Zr3C (P6322)

This crystal was derived from Zr3O (P6322) by replacing O by C.

How was it computed?
Structure relaxed by PBE in the program Quantum ESPRESSO. Also run on that structure: r2SCAN (VASP). Relaxed separately: the machine-learned potential SevenNet-l3i5.

Computing times, on virtual CPUs of a shared server
Method | k-points | One run
PBE (Quantum ESPRESSO) | 7×7×7 | 2.2 min on 2 CPUs
r2SCAN (VASP) | 7×7×7 | not given
SevenNet-l3i5 | n/a | under 1 s on 1 CPU
One run is the wall time to compute the 8-atom cell from scratch, at fixed geometry with those k-points, plus any analysis of its bands, orbitals and charges, which differs between methods.

The density of states is a broadened average over interpolated bands, and can be 20% or more from the value at the Fermi level itself. The formation energy's elemental references include diamond-cubic C.

What does the calculation predict?
Formation energy (eV/atom): PBE gives −0.417, SevenNet-l3i5 gives −0.500
Volume per atom (Å³): PBE gives 19.06, SevenNet-l3i5 gives 19.34
Bulk modulus (GPa): SevenNet-l3i5 gives 87
Density of states at E_F (states/eV per atom): PBE gives 0.97, r2SCAN gives 0.84
Highest phonon at Γ (cm⁻¹): SevenNet-l3i5 gives 436

It has no band gap in PBE, and the states at the Fermi level are mainly Zr d. Local-orbital LDA in the program SIESTA disagrees on the highest TO phonon at Γ, giving 553 cm⁻¹.

What is known of its stability?
At 0 K, local-orbital LDA in the program SIESTA finds no imaginary vibration at the zone centre.

Where are the atoms?
{"space_group": "P6322 (No. 182)", "abc_angstrom": [5.74, 5.74, 5.343], "angles": [90, 90, 120], "sites": [["C", "2c", 0.3333, 0.6667, 0.25], ["Zr", "6g", 0, 0.3466, 0]]}